Relaxed structures: MnAgCu2

Hydrostatic pressure was applied to MnAgCu2. The atoms and the lattice relaxed at each pressure.

MnAgCu2 (R-3m), spin-polarized, unstable to distortion according to a learned potential, relaxed in r2SCAN (VASP):
{"group": "R-3m", "cell": {"a": 4.28, "c": 10.515}, "sites": [["Ag", "3b", 0, 0, 0.5], ["Cu", "6c", 0, 0, 0.2508], ["Mn", "3a", 0, 0, 0]]}

MnAgCu2 (R-3m), spin-polarized, unstable to distortion according to a learned potential, relaxed in PBEsol (VASP):
{"group": "R-3m", "cell": {"a": 4.22, "c": 10.371}, "sites": [["Ag", "3b", 0, 0, 0.5], ["Cu", "6c", 0, 0, 0.2507], ["Mn", "3a", 0, 0, 0]]}

MnAgCu2 (R-3m), at 5 GPa, spin-polarized, relaxed in r2SCAN (VASP):
{"group": "R-3m", "cell": {"a": 4.227, "c": 10.384}, "sites": [["Ag", "3b", 0, 0, 0.5], ["Cu", "6c", 0, 0, 0.2507], ["Mn", "3a", 0, 0, 0]]}

MnAgCu2 (R-3m), at 5 GPa, spin-polarized, relaxed in PBEsol (VASP):
{"group": "R-3m", "cell": {"a": 4.172, "c": 10.253}, "sites": [["Ag", "3b", 0, 0, 0.5], ["Cu", "6c", 0, 0, 0.2507], ["Mn", "3a", 0, 0, 0]]}

MnAgCu2 (R-3m), at 10 GPa, spin-polarized, relaxed in r2SCAN (VASP):
{"group": "R-3m", "cell": {"a": 4.182, "c": 10.276}, "sites": [["Ag", "3b", 0, 0, 0.5], ["Cu", "6c", 0, 0, 0.2506], ["Mn", "3a", 0, 0, 0]]}

MnAgCu2 (R-3m), at 10 GPa, spin-polarized, relaxed in PBEsol (VASP):
{"group": "R-3m", "cell": {"a": 4.131, "c": 10.155}, "sites": [["Ag", "3b", 0, 0, 0.5], ["Cu", "6c", 0, 0, 0.2507], ["Mn", "3a", 0, 0, 0]]}

MnAgCu2 (R-3m), at 15 GPa, spin-polarized, relaxed in r2SCAN (VASP):
{"group": "R-3m", "cell": {"a": 4.144, "c": 10.182}, "sites": [["Ag", "3b", 0, 0, 0.5], ["Cu", "6c", 0, 0, 0.2506], ["Mn", "3a", 0, 0, 0]]}

MnAgCu2 (R-3m), at 15 GPa, spin-polarized, relaxed in PBEsol (VASP):
{"group": "R-3m", "cell": {"a": 4.096, "c": 10.069}, "sites": [["Ag", "3b", 0, 0, 0.5], ["Cu", "6c", 0, 0, 0.2507], ["Mn", "3a", 0, 0, 0]]}
